AlB3NAs3 (Pm)

AlB3NAs3 was modelled from AlB3PAs3 (Pm; itself made from BAs by substitution) by replacing P by N.

r2SCAN: meta-GGA DFT (our DFT code), gave the structure
PET-OMat-S: machine-learned potential, relaxed for itself

Computing times, on virtual CPUs of a shared AMD EPYC server
Method | k-points | One run
r2SCAN (our DFT code) | 6×11×6 | 90 s on 1 CPU
SCAN (VASP) | 6×11×6 | not given
HSE06 (our DFT code) | 6×10×6 | 2.5 min on 4 CPUs
PET-OMat-S | n/a | under 1 s on 1 CPU
One run is the wall time to compute the 8-atom cell from scratch, at fixed geometry with those k-points, plus any analysis of its bands, orbitals and charges, which differs between methods.

An atom moved by 1.0 Å as the cell relaxed, so its bonds may not be those that it was built with. The cell's proportions changed by 35% as it relaxed. A machine-learned potential finds that this structure, once disturbed, distorts and gains at least 156 meV per atom. The density of states is a broadened average over interpolated bands, and can be 20% or more from the value at the Fermi level itself.

The crystal is monoclinic (Pm). Its primitive cell in extended XYZ format, in Å:
8
Lattice="5.09 0 -0.0613 0 3.08 0 -0.0745 0 7.1405" pbc="T T T"
B 3.202 1.54 4.822
B 3.006 0 2.997
B 0.947 0 4.72
Al 0.174 1.54 1.051
N 2.507 0 4.538
As 0.019 1.54 5.693
As 2.64 1.54 1.626
As 5.021 0 2.9

Formation energy (eV/atom): r2SCAN gives 0.207, PET-OMat-S gives 0.228
Volume per atom (Å³): r2SCAN gives 13.99, PET-OMat-S gives 14.41
Density of states at E_F (states/eV per atom): r2SCAN gives 0.21
Highest phonon at Γ (cm⁻¹): r2SCAN gives 929, PET-OMat-S gives 935

It has no band gap in r2SCAN, and the states at the Fermi level are mainly B p and As p. It has none in HSE06 either.

At 0 K, r2SCAN finds it unstable, with imaginary vibration at the zone centre (down to 106i cm⁻¹). In r2SCAN it is unstable against its elements.